Relaxed structures: MoSi

Biaxial strain was applied to MoSi in the (110) plane. Positive strain is tensile. The atoms and the rest of the lattice relaxed, so that the only stress is the imposed one.

MoSi (P213), relaxed in r2SCAN+rVV10 (VASP):
{"group": "P2_13", "cell": {"a": 4.853}, "sites": [["Mo", "4a", 0.1369, 0.1369, 0.1369], ["Si", "4a", 0.1519, 0.3481, 0.6519]]}

MoSi (P213), -1.2% biaxial strain in the (110) plane, relaxed in PBE (VASP):
{"group": "P2_1", "cell": {"a": 4.87, "b": 4.82, "c": 4.87, "beta": 91.18}, "sites": [["Mo", "2a", 0.111, 0.8616, 0.3632], ["Mo", "2a", 0.3874, 0.6372, 0.8632], ["Si", "2a", 0.0986, 0.3486, 0.1523], ["Si", "2a", 0.4045, 0.1526, 0.6495]]}

MoSi (P213), +1.2% biaxial strain in the (110) plane, relaxed in PBE (VASP):
{"group": "P2_1", "cell": {"a": 4.888, "b": 4.937, "c": 4.889, "beta": 91.14}, "sites": [["Mo", "2a", 0.1131, 0.3629, 0.8627], ["Mo", "2a", 0.3854, 0.1359, 0.3626], ["Si", "2a", 0.1, 0.8484, 0.6542], ["Si", "2a", 0.4027, 0.6528, 0.1516]]}

MoSi (P213), +2.4% biaxial strain in the (110) plane, relaxed in PBE (VASP):
{"group": "P2_1", "cell": {"a": 4.898, "b": 4.995, "c": 4.9, "beta": 92.27}, "sites": [["Mo", "2a", 0.1134, 0.3628, 0.8626], ["Mo", "2a", 0.3838, 0.1347, 0.3623], ["Si", "2a", 0.1017, 0.8488, 0.6563], ["Si", "2a", 0.4033, 0.6538, 0.151]]}

MoSi (P213), +2.4% biaxial strain in the (110) plane, relaxed in r2SCAN+rVV10 (VASP):
{"group": "P2_1", "cell": {"a": 4.874, "b": 4.969, "c": 4.875, "beta": 92.26}, "sites": [["Mo", "2a", 0.1134, 0.363, 0.8628], ["Mo", "2a", 0.3833, 0.1345, 0.3626], ["Si", "2a", 0.1023, 0.8489, 0.6565], ["Si", "2a", 0.4034, 0.6536, 0.1505]]}

MoSi (P213), +2.4% biaxial strain in the (110) plane, other dimensions held, relaxed in PBE (VASP):
{"group": "P2_1", "cell": {"a": 4.937, "b": 4.995, "c": 4.937, "beta": 91.36}, "sites": [["Mo", "2a", 0.114, 0.3638, 0.8637], ["Mo", "2a", 0.3841, 0.1348, 0.3636], ["Si", "2a", 0.1, 0.8481, 0.6545], ["Si", "2a", 0.403, 0.6533, 0.1516]]}
